Relaxed structures: Pt3Au

The amount of Ag in Pt3Au was varied, by putting it in place of one Pt atom (next to 2 Au and 10 Pt) in cells of 32, 16 and 8 atoms. In each cell the atoms and the lattice relaxed.

Ag substituting for Pt (next to 2 Au and 10 Pt) in Pt3Au (Cmmm), 4.17% Ag, relaxed in PBEsol (VASP):
{"group": "Fmmm", "cell": {"a": 11.155, "b": 11.165, "c": 15.926}, "sites": [["Ag", "4b", 0, 0, 0.5], ["Au", "8d", 0.25, 0, 0.25], ["Au", "8e", 0.25, 0.25, 0], ["Au", "8h", 0, 0.2484, 0.5], ["Au", "8i", 0, 0, 0.25], ["Pt", "4a", 0, 0, 0], ["Pt", "8c", 0, 0.25, 0.25], ["Pt", "8f", 0.25, 0.25, 0.25], ["Pt", "8g", 0.2485, 0, 0], ["Pt", "32p", 0.125, 0.1251, 0.1248], ["Pt", "32p", 0.1256, 0.1254, 0.3741]]}

Ag substituting for Pt (next to 2 Au and 10 Pt) in Pt3Au (Cmmm), 8.33% Ag, relaxed in PBEsol (VASP):
{"group": "Immm", "cell": {"a": 5.555, "b": 8.022, "c": 11.166}, "sites": [["Ag", "2b", 0, 0.5, 0.5], ["Au", "2a", 0, 0, 0], ["Au", "2c", 0, 0, 0.5], ["Au", "4i", 0, 0, 0.248], ["Pt", "2d", 0, 0.5, 0], ["Pt", "4j", 0, 0.5, 0.2522], ["Pt", "16o", 0.2488, 0.2528, 0.1257]]}

Ag substituting for Pt (next to 2 Au and 10 Pt) in Pt3Au (Cmmm), 16.7% Ag, relaxed in PBEsol (VASP):
8
Lattice="0 0 -5.5936 -5.5796 0 0 -2.7898 4 -2.7968" pbc="T T T"
Pt -4.185 2 -4.195
Pt -1.395 2 -4.195
Pt -2.79 0 -2.797
Au 0 0 -2.797
Pt -4.185 2 -1.398
Pt -1.395 2 -1.398
Ag -2.79 0 0
Au 0 0 0
